Relaxed structures: Zn2Sn2AsSb3

In Zn2Sn2AsSb3, a fraction x of the Sn atoms was replaced by Ge. Every composition used one cell of 8 atoms with 2 of these sites, and the atoms and the lattice relaxed.

Zn2Sn2AsSb3 (C2), relaxed in PBEsol (VASP):
{"group": "C2", "cell": {"a": 13.821, "b": 6.175, "c": 6.168, "beta": 116.35}, "sites": [["As", "2b", 0, 0.7855, 0.5], ["Sb", "2a", 0, 0.2377, 0], ["Sb", "4c", 0.2495, 0.2635, 0.7811], ["Sn", "4c", 0.1222, 0.5253, 0.3822], ["Zn", "4c", 0.1187, 0.9998, 0.8539]]}

Zn2Ge2AsSb3 (C2), relaxed in r2SCAN (VASP):
{"group": "C2", "cell": {"a": 13.307, "b": 6.023, "c": 6.003, "beta": 116.41}, "sites": [["As", "2b", 0, 0.7625, 0.5], ["Ge", "4c", 0.1213, 0.5256, 0.3833], ["Sb", "2a", 0, 0.2628, 0], ["Sb", "4c", 0.2496, 0.2636, 0.7563], ["Zn", "4c", 0.1191, 0.9983, 0.855]]}
